InFe3Ga2O9 (Cmcm)

The starting structure is that of InMnO3 (Cmc21), with Mn replaced by Fe, and the In on one of its sites replaced by Ga.

VASP relaxed the atoms and the lattice in PBE+U, with PBE PAW potentials (O, Fe_pv, Ga_d, In_d), a 520 eV cutoff, Gaussian smearing of 0.05 eV, U = 5.3 eV on Fe d and 5×5×2 k-points along the computed cell's own vectors. r2SCAN was run once at that geometry, with no U, from the same starting spins. The spins are collinear and spin–orbit coupling is left out, so no moment has an orbital part. An atom's moment is the part within a sphere round it, so the atoms' moments needn't add up to the cell's. In a test, such moments on V to Ni lay typically 0.2 to 0.4 μB from measured ordered moments. In a test, a search of spin orders like the one below ended with antiparallel spins for three in four known antiferromagnets, and with parallel ones for seven in eight ferromagnets.

Computing times, on virtual CPUs of a shared Intel Xeon server
Method | k-points | Work | Runs | Total CPU time
PBE+U (VASP) | 5×5×2 | 1 cell of 30 atoms, relaxed | 6 | 3.6 h
r2SCAN (VASP) | 5×5×2 | 1 cell of 30 atoms, fixed geometry | 1 | 1.7 h
A total includes any relaxation, mostly from another method's geometry, and further runs for band edges, spin states, other properties or references, whose cells and meshes can differ.

The relaxed crystal lies within 0.1 Å of the higher symmetry P63/mcm. In a test of crystals so near a higher symmetry, about one in twenty had stopped over 1 meV per atom short of its minimum. The PBE+U formation energy is against the pure elements, each relaxed by the same method but with no U on Fe. It includes the fitted corrections of Wang et al. (2021) that the Materials Project uses: −0.687 eV for each O and −2.256 eV for each Fe. In a test on known compounds, such values lay typically 0.05 eV per atom from measured enthalpies, and over 0.18 in one case of ten. It doesn't show whether the crystal is stable against other compounds.

The crystal is orthorhombic (Cmcm). Its 30-atom cell in POSCAR format:
InFe3Ga2O9
1.0
4.9051 -2.8341 0
4.9051 2.8341 0
0 0 12.2202
O Fe Ga In
18 6 4 2
Direct
0.5019 0.4981 0.5072
0.4981 0.5019 0.0072
0.834 0.8352 0.5072
0.1648 0.166 0.5072
0.166 0.1648 0.0072
0.8352 0.834 0.0072
0.8517 0.1483 0.3384
0.1479 0.4992 0.3392
0.5008 0.8521 0.3392
0.1483 0.8517 0.8384
0.8521 0.5008 0.8392
0.4992 0.1479 0.8392
0.1483 0.8517 0.1761
0.8521 0.5008 0.1753
0.4992 0.1479 0.1753
0.8517 0.1483 0.6761
0.1479 0.4992 0.6753
0.5008 0.8521 0.6753
0.1635 0.4995 0.5072
0.5005 0.8365 0.5072
0.1632 0.8368 0.0072
0.8368 0.1632 0.5072
0.8365 0.5005 0.0072
0.4995 0.1635 0.0072
0.8336 0.8336 0.2572
0.1664 0.1664 0.2572
0.1664 0.1664 0.7572
0.8336 0.8336 0.7572
0.5 0.5 0.2572
0.5 0.5 0.7572

Spin moments in μB, in the same order of atoms:
PBE+U: 0.09 −0.09 0.10 0.10 −0.10 −0.10 −0.06 0.08 0.08 0.06 −0.08 −0.08 0.06 −0.08 −0.08 −0.06 0.08 0.08 4.24 4.24 4.15 −4.15 −4.24 −4.24 0.00 0.00 0.00 0.00 0.00 0.00
r2SCAN: 0.12 −0.12 0.13 0.13 −0.13 −0.13 −0.08 0.09 0.09 0.08 −0.09 −0.09 0.08 −0.09 −0.09 −0.08 0.09 0.09 4.01 4.01 3.88 −3.88 −4.01 −4.01 0.00 0.00 0.00 0.00 0.00 0.00

Net spin moment of the 30-atom cell: PBE+U gives 0.00 μB, r2SCAN gives 0.00 μB
Formation energy: PBE+U gives −1.868 eV/atom
Volume: PBE+U gives 11.33 Å³ per atom

In PBE+U the state given has antiparallel spins that cancel, and a gap at the computed k-points. Its spins started with sizes of 5 μB on Fe. The crystal was first relaxed from a start with parallel spins, and two other patterns of signs were then tried at that geometry. The lower lay 196 meV per atom of Fe below the first state, so it was relaxed in its turn and is the one given. The first had parallel spins, with a net moment of 30.00 μB for this cell. An order that wasn't tried may lie lower. The relaxation kept the symmetry of the atoms and their starting spins. Any distortions of under 0.02 Å were then averaged out. The crystal started in the space group Cmc21 and ended in Cmcm. That change may belong to this one state at 0 K, and need not be seen in a sample.